Relaxed structures: Hf5Al2C3

Biaxial strain was applied to Hf5Al2C3 in the (0001) plane. Positive strain is tensile. Indices refer to the conventional cell of the ordered crystal (R-3m). The atoms and the rest of the lattice relaxed, so that the only stress is the imposed one.

Hf5Al2C3 (R-3m), +0.5% biaxial strain in the (0001) plane, relaxed in PBE (Quantum ESPRESSO):
{"group": "R-3m", "cell": {"a": 3.303, "c": 50.985}, "sites": [["Al", "6c", 0, 0, 0.4036], ["C", "3a", 0, 0, 0], ["C", "6c", 0, 0, 0.1395], ["Hf", "3b", 0, 0, 0.5], ["Hf", "6c", 0, 0, 0.2169], ["Hf", "6c", 0, 0, 0.3089]]}

Hf5Al2C3 (R-3m), +1% biaxial strain in the (0001) plane, relaxed in PBE (Quantum ESPRESSO):
{"group": "R-3m", "cell": {"a": 3.32, "c": 50.853}, "sites": [["Al", "6c", 0, 0, 0.4036], ["C", "3a", 0, 0, 0], ["C", "6c", 0, 0, 0.1394], ["Hf", "3b", 0, 0, 0.5], ["Hf", "6c", 0, 0, 0.2168], ["Hf", "6c", 0, 0, 0.3089]]}

Hf5Al2C3 (R-3m), +1.5% biaxial strain in the (0001) plane, relaxed in PBE (Quantum ESPRESSO):
{"group": "R-3m", "cell": {"a": 3.336, "c": 50.723}, "sites": [["Al", "6c", 0, 0, 0.4036], ["C", "3a", 0, 0, 0], ["C", "6c", 0, 0, 0.1394], ["Hf", "3b", 0, 0, 0.5], ["Hf", "6c", 0, 0, 0.2168], ["Hf", "6c", 0, 0, 0.3089]]}

Hf5Al2C3 (R-3m), +1.5% biaxial strain in the (0001) plane, other dimensions held, relaxed in PBE (Quantum ESPRESSO):
{"group": "R-3m", "cell": {"a": 3.336, "c": 51.119}, "sites": [["Al", "6c", 0, 0, 0.4036], ["C", "3a", 0, 0, 0], ["C", "6c", 0, 0, 0.1395], ["Hf", "3b", 0, 0, 0.5], ["Hf", "6c", 0, 0, 0.2166], ["Hf", "6c", 0, 0, 0.309]]}
